Relaxed structures: ScPtPdZn

One point defect at a time was put into ScPtPdZn: Sc vacancy; Pd-on-Sc antisite; Pt vacancy. The perfect cell has 32 atoms. Its lattice was held, and the atoms relaxed.

A neutral Sc vacancy in ScPtPdZn (I-4m2), 32-atom cell, relaxed in r2SCAN (VASP):
{"group": "I-4m2", "cell": {"a": 8.267, "c": 14.694}, "sites": [["Pd", "8i", 0, 0.241, 0.1221], ["Pd", "8i", 0, 0.2492, 0.6237], ["Pt", "8i", 0, 0.247, 0.8735], ["Pt", "8i", 0, 0.2504, 0.3763], ["Sc", "2b", 0, 0, 0.5], ["Sc", "4f", 0, 0.5, 0.0001], ["Sc", "8h", 0.2492, 0.2508, 0.25], ["Zn", "2c", 0, 0.5, 0.25], ["Zn", "2d", 0, 0.5, 0.75], ["Zn", "4e", 0, 0, 0.2498], ["Zn", "8g", 0.2395, 0.2395, 0]]}

A neutral Sc vacancy in ScPtPdZn (I-4m2), 32-atom cell, relaxed in PBEsol (VASP):
{"group": "I-4m2", "cell": {"a": 8.168, "c": 14.695}, "sites": [["Pd", "8i", 0, 0.2419, 0.1227], ["Pd", "8i", 0, 0.2493, 0.6238], ["Pt", "8i", 0, 0.2465, 0.8738], ["Pt", "8i", 0, 0.2504, 0.3763], ["Sc", "2b", 0, 0, 0.5], ["Sc", "4f", 0, 0.5, 0.5001], ["Sc", "8h", 0.2494, 0.2506, 0.25], ["Zn", "2c", 0, 0.5, 0.25], ["Zn", "2d", 0, 0.5, 0.75], ["Zn", "4e", 0, 0, 0.2499], ["Zn", "8g", 0.2393, 0.2393, 0]]}

A neutral Pd-on-Sc antisite in ScPtPdZn (I-4m2), 32-atom cell, relaxed in r2SCAN (VASP):
{"group": "I-4m2", "cell": {"a": 8.267, "c": 14.694}, "sites": [["Pd", "2a", 0, 0, 0], ["Pd", "8i", 0, 0.2461, 0.127], ["Pd", "8i", 0, 0.2498, 0.6233], ["Pt", "8i", 0, 0.2464, 0.8721], ["Pt", "8i", 0, 0.2496, 0.3763], ["Sc", "2b", 0, 0, 0.5], ["Sc", "4f", 0, 0.5, 0.5002], ["Sc", "8h", 0.2496, 0.2504, 0.75], ["Zn", "2c", 0, 0.5, 0.25], ["Zn", "2d", 0, 0.5, 0.75], ["Zn", "4e", 0, 0, 0.2527], ["Zn", "8g", 0.2399, 0.2399, 0]]}

A neutral Pd-on-Sc antisite in ScPtPdZn (I-4m2), 32-atom cell, relaxed in PBEsol (VASP):
{"group": "I-4m2", "cell": {"a": 8.168, "c": 14.695}, "sites": [["Pd", "2a", 0, 0, 0], ["Pd", "8i", 0, 0.246, 0.1269], ["Pd", "8i", 0, 0.25, 0.6235], ["Pt", "8i", 0, 0.246, 0.8724], ["Pt", "8i", 0, 0.2497, 0.3762], ["Sc", "2b", 0, 0, 0.5], ["Sc", "4f", 0, 0.5, 0.5002], ["Sc", "8h", 0.2496, 0.2504, 0.75], ["Zn", "2c", 0, 0.5, 0.25], ["Zn", "2d", 0, 0.5, 0.75], ["Zn", "4e", 0, 0, 0.2525], ["Zn", "8g", 0.2403, 0.2403, 0]]}

A neutral Pt vacancy in ScPtPdZn (I-4m2), 32-atom cell, relaxed in r2SCAN (VASP):
{"group": "I-4m2", "cell": {"a": 8.267, "c": 14.694}, "sites": [["Pd", "2a", 0, 0, 0], ["Pd", "2b", 0, 0, 0.5], ["Pd", "4f", 0, 0.5, 0.5053], ["Pd", "8h", 0.2481, 0.2519, 0.25], ["Pt", "2c", 0, 0.5, 0.25], ["Pt", "4e", 0, 0, 0.253], ["Pt", "8g", 0.2476, 0.2476, 0], ["Sc", "8i", 0, 0.2532, 0.3764], ["Sc", "8i", 0, 0.2548, 0.8694], ["Zn", "8i", 0, 0.245, 0.6249], ["Zn", "8i", 0, 0.2469, 0.1247]]}

A neutral Pt vacancy in ScPtPdZn (I-4m2), 32-atom cell, relaxed in PBEsol (VASP):
{"group": "I-4m2", "cell": {"a": 8.168, "c": 14.695}, "sites": [["Pd", "2a", 0, 0, 0], ["Pd", "2b", 0, 0, 0.5], ["Pd", "4f", 0, 0.5, 0.5046], ["Pd", "8h", 0.2476, 0.2524, 0.25], ["Pt", "2c", 0, 0.5, 0.25], ["Pt", "4e", 0, 0, 0.2526], ["Pt", "8g", 0.2476, 0.2476, 0], ["Sc", "8i", 0, 0.253, 0.3765], ["Sc", "8i", 0, 0.2554, 0.8693], ["Zn", "8i", 0, 0.2451, 0.625], ["Zn", "8i", 0, 0.2468, 0.1246]]}
